Magnetic moments of Mn7Pd4Cu17 (P4mm)

The starting structure is that of PdCu3 (P4/mmm), with Pd replaced by Mn, and the Cu on one of its sites replaced by Pd.

VASP relaxed the atoms and the lattice in PBE, with PBE PAW potentials (Mn_pv, Cu, Pd), a 520 eV cutoff, Gaussian smearing of 0.1 eV and 7×7×1 k-points along the computed cell's own vectors. The spins are collinear and spin–orbit coupling is left out, so no moment has an orbital part. An atom's moment is the part within a sphere round it, so the atoms' moments needn't add up to the cell's. In a test, such moments on V to Ni lay typically 0.2 to 0.4 μB from measured ordered moments. In a test, a search of spin orders like the one below ended with antiparallel spins for three in four known antiferromagnets, and with parallel ones for seven in eight ferromagnets.

Computing times, on virtual CPUs of a shared server
Method | k-points | Work | Runs | Total CPU time
PBE (VASP) | 7×7×1 | 1 cell of 28 atoms, relaxed | 8 | 13 h
A total includes any relaxation, mostly from another method's geometry, and further runs for band edges, spin states, other properties or references, whose cells and meshes can differ.

The relaxed crystal lies within 0.1 Å of the higher symmetry P4/mmm. In a test of crystals so near a higher symmetry, about one in twenty had stopped over 1 meV per atom short of its minimum. The PBE formation energy is against the pure elements, each relaxed by the same method, and has no fitted corrections. In a test on known compounds, such values lay typically 0.05 eV per atom from measured enthalpies, and over 0.18 in one case of ten.

The crystal is tetragonal (P4mm). Its 28-atom cell in JSON:
{"lattice_angstrom": [[3.8066, 0.0, 0.0], [0.0, 3.8066, 0.0], [0.0, 0.0, 25.486]], "species": ["Mn", "Mn", "Mn", "Mn", "Mn", "Mn", "Mn", "Cu", "Cu", "Cu", "Cu", "Cu", "Cu", "Cu", "Cu", "Cu", "Cu", "Cu", "Cu", "Cu", "Cu", "Cu", "Cu", "Cu", "Pd", "Pd", "Pd", "Pd"], "fractional": [[0.0, 0.0, 0.3575], [0.5, 0.5, 0.9302], [0.0, 0.0, 0.6421], [0.5, 0.5, 0.7878], [0.0, 0.0, 0.4996], [0.5, 0.5, 0.0704], [0.5, 0.5, 0.2123], [0.0, 0.5, 0.1399], [0.0, 0.0, 0.9305], [0.5, 0.5, 0.6379], [0.0, 0.0, 0.7921], [0.0, 0.5, 0.8603], [0.0, 0.0, 0.0699], [0.0, 0.5, 0.5697], [0.5, 0.0, 0.1399], [0.5, 0.0, 0.43], [0.5, 0.0, 0.8603], [0.5, 0.0, 0.5697], [0.5, 0.5, 0.3619], [0.0, 0.5, 0.43], [0.0, 0.0, 0.208], [0.5, 0.5, 0.4998], [0.5, 0.0, 0.0004], [0.0, 0.5, 0.0004], [0.0, 0.5, 0.2849], [0.5, 0.0, 0.715], [0.0, 0.5, 0.715], [0.5, 0.0, 0.2849]]}

Spin moments in μB, in the same order of atoms:
PBE: 3.76 3.73 3.78 −3.78 −3.70 −3.72 3.75 0.01 0.05 0.08 −0.08 −0.01 −0.04 0.01 0.01 0.01 −0.01 0.01 0.07 0.01 0.07 −0.04 0.00 0.00 0.16 0.00 0.00 0.16

Property | Method and value
Net spin moment of the 28-atom cell | PBE gives 4.51 μB
Formation energy | PBE gives 0.021 eV/atom
Volume | PBE gives 13.19 Å³ per atom

In PBE the state given has antiparallel spins that don't cancel, and no gap or one of under 0.1 eV. Its spins started with sizes of 4 μB on Mn. The crystal was first relaxed from a start with parallel spins, and two other patterns of signs were then tried at that geometry. The lower lay 38 meV per atom of Mn below the first state, so it was relaxed in its turn and is the one given. The first had parallel spins, with a net moment of 28.35 μB for this cell. An order that wasn't tried may lie lower. The relaxation kept the symmetry of the atoms and their starting spins. Any distortions of under 0.02 Å were then averaged out. The crystal started in the space group P4/mmm and ended in P4mm. That change may belong to this one state at 0 K, and need not be seen in a sample.

As the formation energy is positive, the crystal is unstable against its elements in this method.